Crystal record: ZrNiH2 (Cmmm)

ZrNiH2 was modelled from TiFeH2 (P2/m) by replacing Ti by Zr, then replacing Fe by Ni.

Method
The geometry is from PBEsol (GPAW, 650 eV cutoff) under symmetry constraints. Values from the machine-learned potential PET-OMat-S follow a separate relaxation.

Computing times, on virtual CPUs of a shared server
Method | k-points | One run
PBEsol (GPAW) | 8×13×8 | 66 s on 8 CPUs
TPSS (VASP) | 8×13×8 | not given
PET-OMat-S | n/a | under 1 s on 1 CPU
One run is the wall time to compute the 8-atom cell from scratch, at fixed geometry with those k-points, plus any analysis of its bands, orbitals and charges, which differs between methods.

A machine-learned potential finds that this structure, once disturbed, distorts and gains at least 48 meV per atom. The density of states is a broadened average over interpolated bands, and can be 20% or more from the value at the Fermi level itself. The properties listed below are for a state with no moment on Ni.

Structure
The crystal is orthorhombic (Cmmm). Its primitive cell in POSCAR format:
ZrNiH2
1.0
4.9031 0 -0.1256
0 2.9157 0
-0.7279 0 4.8504
H Zr Ni
4 2 2
Direct
0 0 0
0 0 0.5
0.5 0.5 0
0.5 0 0.5
0.7783 0.5 0.7217
0.2217 0.5 0.2783
0.2985 0 0.7985
0.7015 0 0.2015

Properties
Property | Method and value
Formation energy (eV/atom) | PBEsol gives −0.441, PET-OMat-S gives −0.336
Volume per atom (Å³) | PBEsol gives 8.63, PET-OMat-S gives 8.95
Bulk modulus (GPa) | PET-OMat-S gives 143
Density of states at E_F (states/eV per atom) | PBEsol gives 0.45

It has no band gap in PBEsol, and the states at the Fermi level are mainly Zr d and Ni d.

Stability
At 0 K, PET-OMat-S finds it unstable, with imaginary vibration at the zone centre (down to 550i cm⁻¹).